Relaxed structures: Pb3SSe2

In Pb3SSe2, a fraction x of the Se atoms was replaced by Te. Every composition used one cell of 12 atoms with 4 of these sites, and the atoms and the lattice relaxed.

Pb6S2TeSe3 (C2), relaxed in PBEsol (GPAW):
{"group": "C2", "cell": {"a": 7.457, "b": 12.925, "c": 7.462, "beta": 109.72}, "sites": [["Pb", "4c", 0.2422, 0.9919, 0.2437], ["Pb", "4c", 0.2425, 0.3417, 0.2473], ["Pb", "4c", 0.2426, 0.1769, 0.7564], ["S", "2a", 0, 0.8302, 0], ["S", "2b", 0, 0.3371, 0.5], ["Se", "2a", 0, 0.1658, 0], ["Se", "2a", 0, 0.5092, 0], ["Se", "2b", 0, 0.0019, 0.5], ["Te", "2b", 0, 0.6658, 0.5]]}

Pb6S2TeSe3 (C2), relaxed in r2SCAN (VASP):
{"group": "C2", "cell": {"a": 7.562, "b": 13.115, "c": 7.568, "beta": 109.72}, "sites": [["Pb", "4c", 0.2418, 0.9928, 0.2436], ["Pb", "4c", 0.2423, 0.3423, 0.2499], ["Pb", "4c", 0.2441, 0.1775, 0.7586], ["S", "2a", 0, 0.83, 0], ["S", "2b", 0, 0.3364, 0.5], ["Se", "2a", 0, 0.1652, 0], ["Se", "2a", 0, 0.5078, 0], ["Se", "2b", 0, 0.0005, 0.5], ["Te", "2b", 0, 0.6656, 0.5]]}

Pb3STeSe (C2), relaxed in HSE06 (VASP):
{"group": "C2", "cell": {"a": 7.639, "b": 13.212, "c": 4.38, "beta": 124.96}, "sites": [["Pb", "2b", 0, 0.1531, 0.5], ["Pb", "2b", 0, 0.5121, 0.5], ["Pb", "2b", 0, 0.822, 0.5], ["S", "2a", 0, 0.6679, 0], ["Se", "2a", 0, 0.9947, 0], ["Te", "2a", 0, 0.3347, 0]]}

Pb3STeSe (C2), relaxed in PBEsol (GPAW):
{"group": "C2", "cell": {"a": 7.544, "b": 13.024, "c": 4.331, "beta": 125.02}, "sites": [["Pb", "2b", 0, 0.0132, 0.5], ["Pb", "2b", 0, 0.3227, 0.5], ["Pb", "2b", 0, 0.6536, 0.5], ["S", "2a", 0, 0.1677, 0], ["Se", "2a", 0, 0.4928, 0], ["Te", "2a", 0, 0.8344, 0]]}

Pb3STeSe (C2), relaxed in r2SCAN (VASP):
{"group": "C2", "cell": {"a": 7.657, "b": 13.218, "c": 4.393, "beta": 125.01}, "sites": [["Pb", "2b", 0, 0.0123, 0.5], ["Pb", "2b", 0, 0.322, 0.5], ["Pb", "2b", 0, 0.653, 0.5], ["S", "2a", 0, 0.168, 0], ["Se", "2a", 0, 0.4945, 0], ["Te", "2a", 0, 0.8347, 0]]}

Pb6S2Te3Se (C2), unstable to distortion according to a learned potential, relaxed in PBEsol (GPAW):
{"group": "C2", "cell": {"a": 7.604, "b": 13.154, "c": 7.609, "beta": 109.92}, "sites": [["Pb", "4c", 0.2413, 0.8311, 0.2478], ["Pb", "4c", 0.2415, 0.4902, 0.2419], ["Pb", "4c", 0.242, 0.6861, 0.7554], ["S", "2a", 0, 0.3343, 0], ["S", "2b", 0, 0.8403, 0.5], ["Se", "2a", 0, 0.6635, 0], ["Te", "2a", 0, 0.0112, 0], ["Te", "2b", 0, 0.1625, 0.5], ["Te", "2b", 0, 0.5043, 0.5]]}

Pb6S2Te3Se (C2), unstable to distortion according to a learned potential, relaxed in r2SCAN (VASP):
{"group": "C2", "cell": {"a": 7.725, "b": 13.348, "c": 7.728, "beta": 109.93}, "sites": [["Pb", "4c", 0.2394, 0.492, 0.24], ["Pb", "4c", 0.2394, 0.8318, 0.2534], ["Pb", "4c", 0.2446, 0.6868, 0.7585], ["S", "2a", 0, 0.3338, 0], ["S", "2b", 0, 0.8385, 0.5], ["Se", "2a", 0, 0.663, 0], ["Te", "2a", 0, 0.0091, 0], ["Te", "2b", 0, 0.1625, 0.5], ["Te", "2b", 0, 0.5029, 0.5]]}

Pb3STe2 (C2/m), relaxed in HSE06 (VASP):
{"group": "C2/m", "cell": {"a": 7.778, "b": 13.455, "c": 4.456, "beta": 124.92}, "sites": [["Pb", "2d", 0, 0.5, 0.5], ["Pb", "4h", 0, 0.1497, 0.5], ["S", "2a", 0, 0, 0], ["Te", "4g", 0, 0.3272, 0]]}

Pb3STe2 (C2/m), relaxed in PBEsol (GPAW):
{"group": "C2/m", "cell": {"a": 7.678, "b": 13.266, "c": 4.404, "beta": 124.99}, "sites": [["Pb", "2c", 0, 0, 0.5], ["Pb", "4h", 0, 0.3509, 0.5], ["S", "2b", 0, 0.5, 0], ["Te", "4g", 0, 0.1737, 0]]}

Pb3STe2 (C2/m), relaxed in r2SCAN (VASP):
{"group": "C2/m", "cell": {"a": 7.801, "b": 13.473, "c": 4.473, "beta": 124.98}, "sites": [["Pb", "2c", 0, 0, 0.5], ["Pb", "4h", 0, 0.3505, 0.5], ["S", "2b", 0, 0.5, 0], ["Te", "4g", 0, 0.1727, 0]]}
